Computed properties of La2Cr3Si (P63/mmc)

La2Cr3Si was modelled from U2Cr3Si (P63/mmc) by replacing U by La.

How was it computed?
We optimised the atoms and lattice with plane-wave r2SCAN in our DFT code, keeping the symmetry. We then ran the hybrid HSE06 (our DFT code) on the result. For comparison we relaxed it with PBEsol (our DFT code).

Computing times, on virtual CPUs of a shared AMD EPYC server
Method | k-points | One run
r2SCAN (our DFT code) | 8×8×4 | 2 min on 1 CPU
r2SCAN (VASP) | 8×8×4 | not given
PBEsol (our DFT code) | 8×8×4 | 62 s on 1 CPU
MS0 (VASP) | 8×8×4 | not given
r2SCAN (our DFT code, second run) | 8×8×4 | 50 s on 1 CPU
HSE06 (our DFT code) | 8×8×4 | 6.9 min on 16 CPUs
One run is the wall time to compute the 12-atom cell from scratch, at fixed geometry with those k-points, plus any analysis of its bands, orbitals and charges, which differs between methods.

The properties listed below are for a state with no moment on Cr. Bulk La2Cr3Si was computed without spin, since parallel spins gain little or nothing in it. At its relaxed geometry under PBEsol, an antiparallel start keeps its moments and ends about 5 meV per magnetic atom lower, which may be the k-mesh's error, so whether it is magnetic is left open. HSE06 tends to make a metal's bands too wide and its moments too large, so a GGA is often nearer to measurement. The density of states is a broadened average over interpolated bands, and can be 20% or more from the value at the Fermi level itself.

What does the calculation predict?
Formation energy (eV/atom): r2SCAN gives 0.365, PBEsol gives 0.184
Volume per atom (Å³): r2SCAN gives 19.48, PBEsol gives 18.26
Bulk modulus (GPa): PBEsol gives 60
Density of states within 0.4 eV of E_F (states/eV per atom): r2SCAN gives 1.08, HSE06 gives 0.81, PBEsol gives 1.21
Shear modulus (GPa): PBEsol gives 40

It has no band gap in r2SCAN, and the states at the Fermi level are mainly Cr d. It has none in HSE06 either.

What is known of its stability?
At 0 K, PBEsol finds no imaginary vibration at the zone centre, though the machine-learned potential MACE-MPA-0 finds it unstable, with imaginary vibration at the zone centre (down to 46i cm⁻¹). In r2SCAN it is unstable against its elements.

Where are the atoms?
The crystal is hexagonal (P63/mmc). Its primitive cell in fractional coordinates:
a, b, c = 5.419, 5.419, 9.192 Å; α, β, γ = 90°, 90°, 120°
Si 0 0 0.5
Si 0 0 0
Cr 0.1303 0.8697 0.75
Cr 0.7394 0.8697 0.75
Cr 0.1303 0.2606 0.75
Cr 0.2606 0.1303 0.25
Cr 0.8697 0.7394 0.25
Cr 0.8697 0.1303 0.25
La 0.6667 0.3333 0.5575
La 0.3333 0.6667 0.0575
La 0.3333 0.6667 0.4425
La 0.6667 0.3333 0.9425